Relaxed structures: PtNi3Al4

In PtNi3Al4, one Pt atom in 4 was replaced by Zn, Ir or Pb. All runs used one cell of 32 atoms, in which the atoms and the lattice relaxed.

PtNi3Al4 (C2/m), relaxed in PBEsol (VASP):
{"group": "C2/m", "cell": {"a": 5.847, "b": 11.61, "c": 2.921, "beta": 90.03}, "sites": [["Al", "8j", 0.236, 0.13, 0.5001], ["Ni", "2a", 0, 0, 0], ["Ni", "4g", 0, 0.2559, 0], ["Pt", "2b", 0, 0.5, 0]]}

PtNi3Al4 (C2/m), relaxed in r2SCAN (VASP):
{"group": "C2/m", "cell": {"a": 5.845, "b": 11.614, "c": 2.924, "beta": 90.03}, "sites": [["Al", "8j", 0.2361, 0.1301, 0.5], ["Ni", "2a", 0, 0, 0], ["Ni", "4g", 0, 0.2554, 0], ["Pt", "2b", 0, 0.5, 0]]}

Zn substituting for Pt in PtNi3Al4 (C2/m), 1 in 4, relaxed in PBEsol (VASP):
{"group": "C2/m", "cell": {"a": 8.254, "b": 11.611, "c": 8.266, "beta": 90.68}, "sites": [["Al", "8j", 0.0045, 0.3701, 0.7429], ["Al", "8j", 0.01, 0.1308, 0.2407], ["Al", "8j", 0.2401, 0.3695, 0.5086], ["Al", "8j", 0.2434, 0.1303, 0.0058], ["Ni", "2a", 0, 0, 0], ["Ni", "2d", 0, 0.5, 0.5], ["Ni", "4g", 0, 0.257, 0], ["Ni", "4h", 0, 0.24, 0.5], ["Ni", "4i", 0.2481, 0.5, 0.7513], ["Ni", "8j", 0.247, 0.2436, 0.7487], ["Pt", "2b", 0, 0.5, 0], ["Pt", "4i", 0.2449, 0, 0.7464], ["Zn", "2c", 0, 0, 0.5]]}

Ir substituting for Pt in PtNi3Al4 (C2/m), 1 in 4, relaxed in PBEsol (VASP):
{"group": "C2/m", "cell": {"a": 8.232, "b": 11.658, "c": 8.231, "beta": 90.82}, "sites": [["Al", "8j", 0.0069, 0.1296, 0.2451], ["Al", "8j", 0.008, 0.37, 0.7426], ["Al", "8j", 0.2428, 0.13, 0.0079], ["Al", "8j", 0.245, 0.3704, 0.507], ["Ir", "2c", 0, 0, 0.5], ["Ni", "2a", 0, 0, 0], ["Ni", "2d", 0, 0.5, 0.5], ["Ni", "4g", 0, 0.255, 0], ["Ni", "4h", 0, 0.2444, 0.5], ["Ni", "4i", 0.2467, 0, 0.2523], ["Ni", "8j", 0.2496, 0.2564, 0.2492], ["Pt", "2b", 0, 0.5, 0], ["Pt", "4i", 0.2496, 0, 0.75]]}

Pb substituting for Pt in PtNi3Al4 (C2/m), 1 in 4, relaxed in PBEsol (VASP):
{"group": "C2/m", "cell": {"a": 8.354, "b": 11.729, "c": 8.351, "beta": 90.66}, "sites": [["Al", "8j", 0.0058, 0.3714, 0.7442], ["Al", "8j", 0.0074, 0.1367, 0.2265], ["Al", "8j", 0.225, 0.3648, 0.5066], ["Al", "8j", 0.2446, 0.1301, 0.0062], ["Ni", "2a", 0, 0, 0], ["Ni", "2d", 0, 0.5, 0.5], ["Ni", "4g", 0, 0.2624, 0], ["Ni", "4h", 0, 0.2356, 0.5], ["Ni", "4i", 0.2498, 0.5, 0.7518], ["Ni", "8j", 0.2481, 0.2446, 0.7482], ["Pb", "2c", 0, 0, 0.5], ["Pt", "2b", 0, 0.5, 0], ["Pt", "4i", 0.2499, 0.5, 0.248]]}

Pb substituting for Pt in PtNi3Al4 (C2/m), 1 in 4, relaxed in r2SCAN (VASP):
{"group": "C2/m", "cell": {"a": 8.363, "b": 11.727, "c": 8.359, "beta": 90.73}, "sites": [["Al", "8j", 0.0053, 0.3714, 0.7443], ["Al", "8j", 0.008, 0.137, 0.2257], ["Al", "8j", 0.2239, 0.3644, 0.5068], ["Al", "8j", 0.2447, 0.1301, 0.0059], ["Ni", "2a", 0, 0, 0], ["Ni", "2d", 0, 0.5, 0.5], ["Ni", "4g", 0, 0.262, 0], ["Ni", "4h", 0, 0.235, 0.5], ["Ni", "4i", 0.2496, 0.5, 0.7517], ["Ni", "8j", 0.2474, 0.2449, 0.7483], ["Pb", "2c", 0, 0, 0.5], ["Pt", "2b", 0, 0.5, 0], ["Pt", "4i", 0.2494, 0, 0.7512]]}
